Computed properties of Sc6AlInN8 (P2/m)

Sc6AlInN8 was modelled from Sc3InN4 (R-3m; itself made from ScN by substitution) by replacing 50% of the In by Al in an ordered pattern.

Method
The geometry is from PBE (VASP, 520 eV cutoff) under symmetry constraints. Single-point runs followed with MS2 (VASP). Values from the machine-learned potential PET-OMat-S follow a separate relaxation.

Computing times, on virtual CPUs of a shared server
Method | k-points | One run
PBE (VASP) | 7×4×2 | 3.3 min on 2 CPUs
MS2 (VASP) | 7×4×2 | 4.5 min on 4 CPUs
PET-OMat-S | n/a | under 1 s on 1 CPU
One run is the wall time to compute the 16-atom cell from scratch, at fixed geometry with those k-points, plus any analysis of its bands, orbitals and charges, which differs between methods.

Structure
data_Sc6AlInN8
_symmetry_space_group_name_H-M 'P2/m'
_symmetry_Int_Tables_number 10
_cell_length_a 5.528
_cell_length_b 3.19
_cell_length_c 10.476
_cell_angle_alpha 90
_cell_angle_beta 100.31
_cell_angle_gamma 90
loop_
_atom_site_label
_atom_site_fract_x
_atom_site_fract_y
_atom_site_fract_z
N1 0.1254 0.5 0.8721
N2 0.378 0 0.1256
N3 0.146 0 0.376
N4 0.613 0.5 0.3815
Sc1 0 0 0
Sc2 0.5 0.5 0
Sc3 0.2538 0.5 0.2537
Sc4 0.2506 0 0.7463
Al1 0.5 0 0.5
In1 0 0.5 0.5

Sc has 6 N at 2.19 to 2.33 Å; Al has 6 N at 2.15 to 2.18 Å; In has 6 N at 2.27 to 2.29 Å.

Properties
Property | PBE | PET-OMat-S | MS2
Band gap (eV) | 0.57 | n/a | 0.87
Formation energy (eV/atom) | −1.492 | −1.552 | n/a
Volume per atom (Å³) | 11.36 | 11.35 | n/a
Bulk modulus (GPa) | n/a | 193 | n/a

In PBE the gap is nearly direct in this ordered cell; the valence edge is mainly N p; the conduction edge is mainly Sc d.

Stability
At 0 K, PET-OMat-S finds no imaginary vibration in a supercell of 32 atoms. Its PBE energy of mixing from Sc3InN4 and Sc3AlN4 in the R-3m structure is +18 meV/atom.